Relaxed structures: InAlSb2

One point defect at a time was put into InAlSb2: In-on-Sb antisite (next to 1 Al and 3 In); In vacancy. The perfect cell has 36 atoms. Its lattice was held, and the atoms relaxed.

A neutral In-on-Sb antisite (next to 1 Al and 3 In) in InAlSb2 (P3m1), 36-atom cell, spin-polarized, relaxed in PBEsol (VASP):
{"group": "R3m", "cell": {"a": 13.409, "c": 22.09}, "sites": [["Al", "3a", 0, 0, 0.0629], ["Al", "3a", 0, 0, 0.3901], ["Al", "3a", 0, 0, 0.7187], ["Al", "18c", 0.0031, 0.3358, 0.7224], ["In", "3a", 0, 0, 0.9455], ["In", "9b", 0.2093, 0.1047, 0.8822], ["In", "9b", 0.2208, 0.4416, 0.8917], ["In", "9b", 0.2209, 0.4419, 0.2207], ["Sb", "3a", 0, 0, 0.2693], ["Sb", "3a", 0, 0, 0.5982], ["Sb", "9b", 0.2217, 0.4434, 0.7644], ["Sb", "9b", 0.2217, 0.4435, 0.093], ["Sb", "9b", 0.2218, 0.4436, 0.4222], ["Sb", "18c", 0.0077, 0.3368, 0.6014]]}

A neutral In vacancy in InAlSb2 (P3m1), 36-atom cell, relaxed in PBEsol (VASP):
{"group": "R3m", "cell": {"a": 13.409, "c": 22.09}, "sites": [["Al", "9b", 0.1054, 0.2108, 0.9455], ["Al", "9b", 0.1087, 0.5543, 0.2792], ["Al", "9b", 0.1092, 0.2184, 0.2753], ["In", "3a", 0, 0, 0.4471], ["In", "3a", 0, 0, 0.7738], ["In", "18c", 0.0034, 0.3247, 0.1103], ["Sb", "3a", 0, 0, 0.3196], ["Sb", "3a", 0, 0, 0.6469], ["Sb", "3a", 0, 0, 0.9977], ["Sb", "9b", 0.0886, 0.1772, 0.1538], ["Sb", "9b", 0.1078, 0.5539, 0.1575], ["Sb", "9b", 0.1105, 0.5552, 0.4902], ["Sb", "18c", 0.0028, 0.3335, 0.9814]]}
